Computed properties of Ca2TiSnO6 (P4mm)

This crystal was modelled from Pb2TiSnO6 (P4mm; itself made from PbTiO3 by substitution) by replacing Pb by Ca.

Structure relaxed by rVV10 in our DFT code. Also run on that structure: G0W0@PBE (VASP) and the hybrid HSEsol (our DFT code).

Computing times, on virtual CPUs of a shared Intel Xeon (Granite Rapids) server
Method | k-points | One run
rVV10 (our DFT code) | 6×6×3 | 26 s on 1 CPU
HSEsol (our DFT code) | 4×4×2 | 3.3 min on 1 CPU
G0W0@PBE (VASP) | 3×3×1 | not given
One run is the wall time to compute the 10-atom cell from scratch, at fixed geometry with those k-points, plus any analysis of its bands, orbitals and charges, which differs between methods.

A machine-learned potential finds that this structure, once disturbed, distorts and gains at least 88 meV per atom. The G0W0@PBE k-mesh misses a band edge, which was reached by a step of 0.33 eV along the rVV10 bands. The geometry comes from the rVV10 functional, which tends to make lattice constants too large, by up to about 3%.

data_Ca2TiSnO6
_symmetry_space_group_name_H-M 'P4mm'
_symmetry_Int_Tables_number 99
_cell_length_a 3.812
_cell_length_b 3.812
_cell_length_c 9.387
_cell_angle_alpha 90
_cell_angle_beta 90
_cell_angle_gamma 90
loop_
_atom_site_label
_atom_site_fract_x
_atom_site_fract_y
_atom_site_fract_z
O1 0 0.5 0.2494
O2 0.5 0.5 0.4871
O3 0 0.5 0.7185
O4 0.5 0.5 0.0084
Ti1 0.5 0.5 0.2986
Sn1 0.5 0.5 0.7967
Ca1 0 0 0.0992
Ca2 0 0 0.5645

At 0 K, rVV10 finds it unstable against strain.

Property | Method and value
Band gap (eV) | rVV10 gives 2.04, G0W0@PBE gives 3.60, HSEsol gives 3.52
Formation energy (eV/atom) | rVV10 gives −2.788
Volume per atom (Å³) | rVV10 gives 13.64
Harmonic-mean electron mass (m_e) | rVV10 gives 0.439

In rVV10 the gap is indirect; the valence edge is mainly O p; the conduction edge is mainly Sn s and O p. OptB88-vdW in the program VASP has no result, as it relaxes the parent to another structure. LDA in the program GPAW has no result, as it relaxes the crystal to another structure.